Relaxed structures: Cd3ZnS4

One point defect at a time was put into Cd3ZnS4: S vacancy (site 3 of 8); Cd vacancy (site 2 of 6); Cd vacancy (site 6 of 6). The perfect cell has 32 atoms. Its lattice was held, and the atoms relaxed.

Cd3ZnS4 (Pm), relaxed in r2SCAN:
{"group": "Pm", "cell": {"a": 7.064, "b": 4.05, "c": 13.51, "beta": 99.64}, "sites": [["Cd", "1a", 0.2446, 0, 0.2509], ["Cd", "1a", 0.5027, 0, 0.9953], ["Cd", "1b", 0.2455, 0.5, 0.7448], ["Cd", "1b", 0.5034, 0.5, 0.507], ["Cd", "1b", 0.7543, 0.5, 0.2567], ["Cd", "1b", 0.9946, 0.5, 0.9921], ["S", "1a", 0.187, 0, 0.0601], ["S", "1a", 0.4545, 0, 0.8041], ["S", "1a", 0.7087, 0, 0.5704], ["S", "1a", 0.9418, 0, 0.3284], ["S", "1b", 0.1672, 0.5, 0.5545], ["S", "1b", 0.4369, 0.5, 0.317], ["S", "1b", 0.6907, 0.5, 0.0666], ["S", "1b", 0.9173, 0.5, 0.802], ["Zn", "1a", 0.7523, 0, 0.7461], ["Zn", "1a", 0.9987, 0, 0.5041]]}

A neutral S vacancy (site 3 of 8) in Cd3ZnS4 (Pm), 32-atom cell, relaxed in r2SCAN:
31
Lattice="0 -8.0999 0 7.0635 -4.0499 0.0242 -2.3089 4.0499 13.3107" pbc="T T T"
Cd 3.457 -6.081 0.103
Cd 7.038 -4.05 0.125
Cd 3.457 -2.019 0.103
Cd 6.994 -8.1 0.199
S 3.331 -6.114 2.632
S 3.331 -1.985 2.632
S 0.06 0 2.628
S -0.097 -4.05 2.732
Zn 1.086 -6.034 3.35
Cd 4.648 -4.05 3.288
Zn 1.086 -2.066 3.35
Cd 4.56 -8.1 3.983
S 1.123 -6.132 5.708
S 1.123 -1.968 5.708
S 4.794 -4.05 5.887
Cd 2.988 -8.1 6.274
Cd 2.269 -4.05 6.592
Zn -0.89 -1.648 6.686
Zn -0.89 1.648 6.686
S -1.124 -2.021 8.923
S 2.459 0 8.879
S -1.124 2.021 8.923
S 2.431 -4.05 9.101
Cd 0.061 -4.05 9.895
Cd 0.128 0 9.904
Cd 3.584 -6.12 9.968
Cd 3.584 -1.979 9.968
S -0.014 -4.05 12.411
S -0.036 0 12.433
S 3.525 -6.078 12.503
S 3.525 -2.022 12.503

A neutral S vacancy (site 3 of 8) in Cd3ZnS4 (Pm), 32-atom cell, relaxed in PBEsol:
31
Lattice="0 -8.037 0 7.0011 -4.0185 0.021 -2.2941 4.0185 13.1975" pbc="T T T"
Cd 3.43 -6.031 0.1
Cd 6.978 -4.018 0.121
Cd 3.43 -2.006 0.1
Cd 6.936 -8.037 0.191
S 3.311 -6.074 2.609
S 3.311 -1.963 2.609
S 0.059 0 2.607
S -0.099 -4.018 2.709
Zn 1.078 -5.987 3.319
Cd 4.607 -4.018 3.257
Zn 1.078 -2.05 3.319
Cd 4.525 -8.037 3.936
S 1.122 -6.091 5.662
S 1.122 -1.946 5.662
S 4.736 -4.018 5.827
Cd 2.948 -8.037 6.219
Cd 2.244 -4.018 6.537
Zn -0.901 -1.652 6.621
Zn -0.901 1.652 6.621
S 2.432 0 8.797
S -1.122 -2.008 8.856
S -1.122 2.008 8.856
S 2.406 -4.018 9.026
Cd 0.055 -4.018 9.815
Cd 0.117 0 9.812
Cd 3.544 -6.075 9.883
Cd 3.544 -1.962 9.883
S -0.015 -4.018 12.311
S -0.038 0 12.327
S 3.492 -6.031 12.396
S 3.492 -2.006 12.396

A neutral Cd vacancy (site 2 of 6) in Cd3ZnS4 (Pm), 32-atom cell, spin-polarized, relaxed in r2SCAN:
31
Lattice="0 -8.0999 0 7.0635 -4.0499 0.0242 -2.3089 4.0499 13.3107" pbc="T T T"
Cd 3.48 -2.025 0.034
Cd 0.061 -8.118 0.067
Cd 0.061 -4.032 0.067
S 3.363 -6.075 2.632
S 0.101 -4.052 2.625
S 3.386 -2.025 2.602
S 0.101 0.002 2.625
Cd 4.702 -8.071 3.363
Zn 1.16 -6.075 3.355
Cd 4.702 -4.078 3.363
Zn 1.145 -2.025 3.356
S 1.06 -6.075 5.722
S 1.062 -2.025 5.713
S 4.85 -8.099 5.935
S 4.85 -4.051 5.935
Cd 2.364 -8.103 6.572
Zn -1.142 -6.075 6.599
Cd 2.364 -4.047 6.572
Zn -1.135 -2.025 6.598
S -1.124 -2.025 8.945
S -1.128 2.025 8.954
S 2.401 -4.041 9.105
S 2.401 -0.009 9.105
Cd 3.61 -6.075 9.99
Cd 0.026 -4.046 9.982
Cd 0.026 -0.004 9.982
Cd 3.611 -2.025 10.055
S 3.585 -6.075 12.53
S 0.093 -3.971 12.482
S 0.093 -0.079 12.482
S 3.56 -2.025 12.557

A neutral Cd vacancy (site 2 of 6) in Cd3ZnS4 (Pm), 32-atom cell, spin-polarized, relaxed in PBEsol (doubtful):
31
Lattice="0 -8.037 0 7.0011 -4.0185 0.021 -2.2941 4.0185 13.1975" pbc="T T T"
Cd 3.425 -2.009 0.026
Cd 0.07 -3.98 0.059
Cd 0.07 -0.039 0.059
S 3.332 -6.028 2.481
S 0.093 -4.021 2.598
S 3.366 -2.009 2.573
S 0.093 0.003 2.598
Cd 4.637 -7.967 3.327
Zn 1.192 -6.028 3.318
Cd 4.637 -4.089 3.327
Zn 1.134 -2.009 3.312
S 1.052 -6.028 5.673
S 1.056 -2.009 5.664
S 4.804 -8.037 5.879
S 4.804 -4.018 5.879
Cd 2.343 -8.037 6.515
Zn -1.134 -6.028 6.547
Cd 2.343 -4.018 6.515
Zn -1.13 -2.009 6.543
S -1.114 -2.009 8.883
S -1.123 2.009 8.898
S 2.374 -4.009 9.032
S 2.374 -0.01 9.032
Cd 3.574 -6.028 9.912
Cd 0.019 -4.018 9.924
Cd 0.019 -0.001 9.924
Cd 3.576 -2.009 9.989
S 3.549 -6.028 12.431
S 0.109 -3.903 12.394
S 0.109 -0.116 12.394
S 3.481 -2.009 12.462

A neutral Cd vacancy (site 6 of 6) in Cd3ZnS4 (Pm), 32-atom cell, relaxed in r2SCAN (doubtful: the cells may be in different spin or electronic states, so their differences needn't come from the stated change):
31
Lattice="0 -8.0999 0 7.0635 -4.0499 0.0242 -2.3089 4.0499 13.3107" pbc="T T T"
Cd 3.474 -5.99 0.024
Cd 3.474 -2.11 0.024
Cd 0.034 -8.1 0.075
Cd 0.136 -4.05 0.057
S 3.4 -6.074 2.6
S 0.125 -4.05 2.624
S 3.4 -2.026 2.6
S 0.125 0 2.627
Cd 4.734 -8.1 3.42
Zn 1.165 -6.075 3.386
Cd 4.736 -4.05 3.418
Zn 1.165 -2.025 3.386
S 1.053 -6.079 5.737
S 1.053 -2.021 5.737
S 4.819 -8.1 5.974
S 4.846 -4.05 5.957
Cd 2.359 -4.05 6.592
Zn -1.147 -6.071 6.672
Zn -1.147 -2.029 6.672
Cd 2.323 0 6.7
S -1.093 -1.956 8.978
S -1.093 1.956 8.978
S 2.405 -4.05 9.128
S 2.28 0 9.205
Cd -0.019 -4.05 9.873
Cd 3.64 -6.118 9.956
Cd 3.64 -1.982 9.956
S 0.051 0 12.243
S 0.059 -4.05 12.424
S 3.586 -6.059 12.522
S 3.586 -2.04 12.522

A neutral Cd vacancy (site 6 of 6) in Cd3ZnS4 (Pm), 32-atom cell, relaxed in PBEsol:
31
Lattice="0 -8.037 0 7.0011 -4.0185 0.021 -2.2941 4.0185 13.1975" pbc="T T T"
Cd 3.443 -5.939 0.018
Cd 3.443 -2.098 0.018
Cd 0.031 -8.037 0.067
Cd 0.142 -4.018 0.051
S 3.375 -6.027 2.569
S 0.122 -4.018 2.596
S 3.375 -2.01 2.569
S 0.121 0 2.599
Cd 4.692 -8.037 3.393
Zn 1.155 -6.028 3.355
Cd 4.693 -4.018 3.387
Zn 1.155 -2.009 3.355
S 1.046 -6.033 5.693
S 1.046 -2.004 5.693
S 4.773 -8.037 5.927
S 4.8 -4.018 5.906
Cd 2.336 -4.018 6.542
Zn -1.139 -6.023 6.626
Zn -1.139 -2.014 6.626
Cd 2.305 0 6.654
S -1.077 -1.919 8.921
S -1.077 1.919 8.921
S 2.377 -4.018 9.056
S 2.223 0 9.14
Cd -0.037 -4.018 9.783
Cd 3.603 -6.081 9.858
Cd 3.603 -1.956 9.858
S 0.048 0 12.109
S 0.055 -4.018 12.315
S 3.549 -6.01 12.405
S 3.549 -2.027 12.405
